Relaxed structures: Hf2VS4Te2

In Hf2VS4Te2, a fraction x of the Hf atoms was replaced by Ti. Every composition used one cell of 9 atoms with 2 of these sites, and the atoms and the lattice relaxed.

Hf2VS4Te2 (C2/m), spin-polarized, relaxed in rev-vdW-DF2 (VASP):
{"group": "C2/m", "cell": {"a": 18.969, "b": 3.513, "c": 6.612, "beta": 96.11}, "sites": [["Hf", "4i", 0.1517, 0.5, 0.0047], ["S", "4i", 0.039, 0.5, 0.783], ["S", "4i", 0.1104, 0, 0.2253], ["Te", "4i", 0.2128, 0, 0.7184], ["V", "2a", 0, 0, 0]]}

HfTiVS4Te2 (Cm), spin-polarized, relaxed in rev-vdW-DF2 (VASP):
{"group": "Cm", "cell": {"a": 19.178, "b": 3.511, "c": 5.963, "beta": 91.19}, "sites": [["Hf", "2a", 0.3573, 0, 0.0096], ["S", "2a", 0.0503, 0.5, 0.241], ["S", "2a", 0.1015, 0, 0.7546], ["S", "2a", 0.4028, 0.5, 0.2576], ["S", "2a", 0.4539, 0, 0.7557], ["Te", "2a", 0.2227, 0, 0.2569], ["Te", "2a", 0.2676, 0.5, 0.7355], ["Ti", "2a", 0.1402, 0.5, 0.9902], ["V", "2a", 0.0036, 0, 0.999]]}

Ti2VS4Te2 (C2/m), spin-polarized, relaxed in rev-vdW-DF2 (VASP):
{"group": "C2/m", "cell": {"a": 18.875, "b": 3.441, "c": 5.866, "beta": 91.94}, "sites": [["S", "4i", 0.0506, 0.5, 0.2481], ["S", "4i", 0.099, 0, 0.7463], ["Te", "4i", 0.2295, 0, 0.2501], ["Ti", "4i", 0.1391, 0.5, 0.9891], ["V", "2a", 0, 0, 0]]}
